Ti2WSi2Ge4 (C2)

Ti2WSi2Ge4 was modelled from Ti2WGe6 (C222; itself made from Ti2WSi6 by substitution) by replacing 33.3% of the Ge by Si in an ordered pattern.

The geometry is from r2SCAN (VASP, 500 eV cutoff) under symmetry constraints. Values from PBEsol (VASP) and the machine-learned potential PET-OMAD-S follow a separate relaxation.

Computing times, on virtual CPUs of a shared Intel Xeon server
Method | k-points | One run
r2SCAN (VASP) | 8×8×5 | not given
r2SCAN (GPAW) | 8×8×5 | 3.3 min on 8 CPUs
PBEsol (VASP) | 8×8×5 | not given
LAK (VASP) | 8×8×5 | not given
PET-OMAD-S | n/a | under 1 s on 1 CPU
One run is the wall time to compute the 9-atom cell from scratch, at fixed geometry with those k-points, plus any analysis of its bands, orbitals and charges, which differs between methods.

The density of states is a broadened average over interpolated bands, and can be 20% or more from the value at the Fermi level itself.

The crystal is monoclinic, C2 (No. 5), with a = 4.826 Å, b = 8.374 Å, c = 6.625 Å, β = 90.2°. Its sites are Ti 4c (0.251, 0.248, 0.335); Ge 2a (0, 0.832, 0), 2a (0, 0.168, 0), 4c (0.258, 0.421, 0.662); Si 4c (0.239, 0.081, 0.670); W 2a (0, 0.502, 0).

Property | r2SCAN | PBEsol | PET-OMAD-S
Formation energy (eV/atom) | −0.285 | −0.426 | −0.415
Volume per atom (Å³) | 14.87 | 14.66 | 14.67
Bulk modulus (GPa) | n/a | n/a | 147
Density of states within 0.4 eV of E_F (states/eV per atom) | 0.31 | 0.33 | n/a

It has no band gap in r2SCAN, and the states at the Fermi level are mainly Ti d and W d.

At 0 K, PET-OMAD-S finds no imaginary vibration in a supercell of 72 atoms. Its r2SCAN energy of mixing from Ti2WGe6 and Ti2WSi6 in the C222 structure is +25 meV/atom.